Relaxed structures: BeZn3Te4

In BeZn3Te4, one Be atom in 4 was replaced by B, Al or Ag. All runs used one cell of 32 atoms, in which the atoms and the lattice relaxed.

B substituting for Be in BeZn3Te4 (P3m1), 1 in 4, spin-polarized, relaxed in r2SCAN (VASP):
{"group": "P3m1", "cell": {"a": 8.475, "c": 13.891}, "sites": [["B", "1a", 0, 0, 0.5021], ["Be", "3d", 0.5003, 0.0007, 0.4992], ["Te", "1a", 0, 0, 0.3316], ["Te", "1a", 0, 0, 0.8092], ["Te", "1c", "2/3", "1/3", 0.0646], ["Te", "1c", "2/3", "1/3", 0.5536], ["Te", "3d", 0.0017, 0.5009, 0.8093], ["Te", "3d", 0.1653, 0.3305, 0.5501], ["Te", "3d", 0.166, 0.332, 0.0681], ["Te", "3d", 0.5006, 0.0012, 0.3231], ["Zn", "1a", 0, 0, 0.9987], ["Zn", "1c", "2/3", "1/3", 0.2535], ["Zn", "1c", "2/3", "1/3", 0.744], ["Zn", "3d", 0.002, 0.501, 0.9993], ["Zn", "3d", 0.1661, 0.3321, 0.7403], ["Zn", "3d", 0.1662, 0.3324, 0.2582]]}

B substituting for Be in BeZn3Te4 (P3m1), 1 in 4, spin-polarized, relaxed in PBEsol (VASP):
{"group": "P3m1", "cell": {"a": 8.405, "c": 13.776}, "sites": [["B", "1a", 0, 0, 0.5021], ["Be", "3d", 0.5004, 0.0009, 0.5], ["Te", "1a", 0, 0, 0.3324], ["Te", "1a", 0, 0, 0.8091], ["Te", "1c", "2/3", "1/3", 0.0646], ["Te", "1c", "2/3", "1/3", 0.5531], ["Te", "3d", 0.0019, 0.501, 0.8089], ["Te", "3d", 0.1635, 0.327, 0.549], ["Te", "3d", 0.166, 0.3319, 0.0684], ["Te", "3d", 0.5007, 0.0013, 0.3238], ["Zn", "1a", 0, 0, 0.9985], ["Zn", "1c", "2/3", "1/3", 0.2536], ["Zn", "1c", "2/3", "1/3", 0.7434], ["Zn", "3d", 0.0019, 0.5009, 0.9992], ["Zn", "3d", 0.166, 0.332, 0.7397], ["Zn", "3d", 0.1663, 0.3327, 0.2587]]}

Al substituting for Be in BeZn3Te4 (P3m1), 1 in 4, spin-polarized, relaxed in r2SCAN (VASP):
{"group": "P3m1", "cell": {"a": 8.574, "c": 13.933}, "sites": [["Al", "1a", 0, 0, 0.5139], ["Be", "3d", 0.0016, 0.5008, 0.4973], ["Te", "1a", 0, 0, 0.3194], ["Te", "1a", 0, 0, 0.8041], ["Te", "1c", "2/3", "1/3", 0.0664], ["Te", "1c", "2/3", "1/3", 0.5513], ["Te", "3d", 0.0003, 0.5002, 0.3216], ["Te", "3d", 0.166, 0.332, 0.0649], ["Te", "3d", 0.1799, 0.3598, 0.5549], ["Te", "3d", 0.5011, 0.0022, 0.811], ["Zn", "1a", 0, 0, 0.9955], ["Zn", "1c", "2/3", "1/3", 0.2558], ["Zn", "1c", "2/3", "1/3", 0.7415], ["Zn", "3d", 0.1675, 0.335, 0.2548], ["Zn", "3d", 0.1693, 0.3387, 0.7455], ["Zn", "3d", 0.5002, 0.0003, 0.0006]]}

Al substituting for Be in BeZn3Te4 (P3m1), 1 in 4, spin-polarized, relaxed in PBEsol (VASP):
{"group": "P3m1", "cell": {"a": 8.507, "c": 13.826}, "sites": [["Al", "1a", 0, 0, 0.5145], ["Be", "3d", 0.5001, 0.0002, 0.4975], ["Te", "1a", 0, 0, 0.3193], ["Te", "1a", 0, 0, 0.8032], ["Te", "1c", "2/3", "1/3", 0.0667], ["Te", "1c", "2/3", "1/3", 0.5505], ["Te", "3d", 0.0004, 0.5002, 0.3219], ["Te", "3d", 0.1659, 0.3317, 0.0648], ["Te", "3d", 0.1805, 0.361, 0.5547], ["Te", "3d", 0.5013, 0.0026, 0.811], ["Zn", "1a", 0, 0, 0.9948], ["Zn", "1c", "2/3", "1/3", 0.2562], ["Zn", "1c", "2/3", "1/3", 0.741], ["Zn", "3d", 0.1674, 0.3348, 0.2549], ["Zn", "3d", 0.1695, 0.3391, 0.7456], ["Zn", "3d", 0.5002, 0.0003, 0.0009]]}

Ag substituting for Be in BeZn3Te4 (P3m1), 1 in 4, relaxed in r2SCAN (VASP):
{"group": "P3m1", "cell": {"a": 8.513, "c": 14.076}, "sites": [["Ag", "1a", 0, 0, 0.5026], ["Be", "3d", 0.0048, 0.5024, 0.5002], ["Te", "1a", 0, 0, 0.3091], ["Te", "1a", 0, 0, 0.808], ["Te", "1c", "2/3", "1/3", 0.0695], ["Te", "1c", "2/3", "1/3", 0.5521], ["Te", "3d", 0.0019, 0.501, 0.3237], ["Te", "3d", 0.1674, 0.3348, 0.0637], ["Te", "3d", 0.1782, 0.3564, 0.5587], ["Te", "3d", 0.5017, 0.0034, 0.8122], ["Zn", "1a", 0, 0, 0.9972], ["Zn", "1c", "2/3", "1/3", 0.2584], ["Zn", "1c", "2/3", "1/3", 0.74], ["Zn", "3d", 0.1676, 0.3352, 0.2518], ["Zn", "3d", 0.1693, 0.3386, 0.7447], ["Zn", "3d", 0.5014, 0.0027, 0.9993]]}

Ag substituting for Be in BeZn3Te4 (P3m1), 1 in 4, relaxed in PBEsol (VASP):
{"group": "P3m1", "cell": {"a": 8.443, "c": 13.961}, "sites": [["Ag", "1a", 0, 0, 0.5033], ["Be", "3d", 0.0043, 0.5021, 0.5007], ["Te", "1a", 0, 0, 0.3107], ["Te", "1a", 0, 0, 0.8073], ["Te", "1c", "2/3", "1/3", 0.0701], ["Te", "1c", "2/3", "1/3", 0.5514], ["Te", "3d", 0.0022, 0.5011, 0.3243], ["Te", "3d", 0.1672, 0.3344, 0.0639], ["Te", "3d", 0.1778, 0.3556, 0.5579], ["Te", "3d", 0.5017, 0.0035, 0.8121], ["Zn", "1a", 0, 0, 0.9962], ["Zn", "1c", "2/3", "1/3", 0.259], ["Zn", "1c", "2/3", "1/3", 0.7395], ["Zn", "3d", 0.1675, 0.3349, 0.2518], ["Zn", "3d", 0.1695, 0.3389, 0.744], ["Zn", "3d", 0.5014, 0.0027, 0.9994]]}
